Relaxed structures: BN

In BN, one B atom in 27 was replaced by Cr or Pd. All runs used one cell of 54 atoms, in which the atoms and the lattice relaxed.

Cr substituting for B in BN (F-43m), 1 in 27, spin-polarized, relaxed in r2SCAN:
{"group": "F-43m", "cell": {"a": 10.949}, "sites": [["B", "16e", 0.1665, 0.1665, 0.3335], ["B", "16e", 0.1666, 0.1666, 0.6666], ["B", "24f", 0, 0, 0.3334], ["B", "48h", 0.0016, 0.1687, 0.1687], ["Cr", "4a", 0, 0, 0], ["N", "4d", 0.25, 0.25, 0.75], ["N", "16e", 0.0833, 0.0833, 0.4167], ["N", "16e", 0.0952, 0.0952, 0.0952], ["N", "24g", 0.083, 0.25, 0.25], ["N", "48h", 0.0831, 0.0831, 0.7498]]}

Cr substituting for B in BN (F-43m), 1 in 27, spin-polarized, relaxed in PBEsol:
{"group": "F-43m", "cell": {"a": 10.931}, "sites": [["B", "16e", 0.1666, 0.1666, 0.6665], ["B", "16e", 0.1666, 0.1666, 0.3334], ["B", "24f", 0, 0, 0.3335], ["B", "48h", 0.0012, 0.1686, 0.1686], ["Cr", "4a", 0, 0, 0], ["N", "4d", 0.25, 0.25, 0.75], ["N", "16e", 0.0833, 0.0833, 0.4167], ["N", "16e", 0.0951, 0.0951, 0.0951], ["N", "24g", 0.0831, 0.25, 0.25], ["N", "48h", 0.0831, 0.0831, 0.7498]]}

Pd substituting for B in BN (F-43m), 1 in 27, spin-polarized, relaxed in r2SCAN:
{"group": "F-43m", "cell": {"a": 10.989}, "sites": [["B", "16e", 0.1665, 0.1665, 0.3335], ["B", "16e", 0.1665, 0.1665, 0.6665], ["B", "24f", 0, 0, 0.3334], ["B", "48h", 0.002, 0.1692, 0.1692], ["N", "4d", 0.25, 0.25, 0.75], ["N", "16e", 0.0833, 0.0833, 0.4167], ["N", "16e", 0.0997, 0.0997, 0.0997], ["N", "24g", 0.083, 0.25, 0.25], ["N", "48h", 0.083, 0.083, 0.7499], ["Pd", "4a", 0, 0, 0]]}

Pd substituting for B in BN (F-43m), 1 in 27, spin-polarized, relaxed in PBEsol (doubtful):
{"group": "F-43m", "cell": {"a": 10.967}, "sites": [["B", "16e", 0.1665, 0.1665, 0.6665], ["B", "16e", 0.1665, 0.1665, 0.3335], ["B", "24f", 0, 0, 0.3334], ["B", "48h", 0.0014, 0.1688, 0.1688], ["N", "4d", 0.25, 0.25, 0.75], ["N", "16e", 0.0833, 0.0833, 0.4167], ["N", "16e", 0.0999, 0.0999, 0.0999], ["N", "24g", 0.0832, 0.25, 0.25], ["N", "48h", 0.083, 0.083, 0.7498], ["Pd", "4a", 0, 0, 0]]}
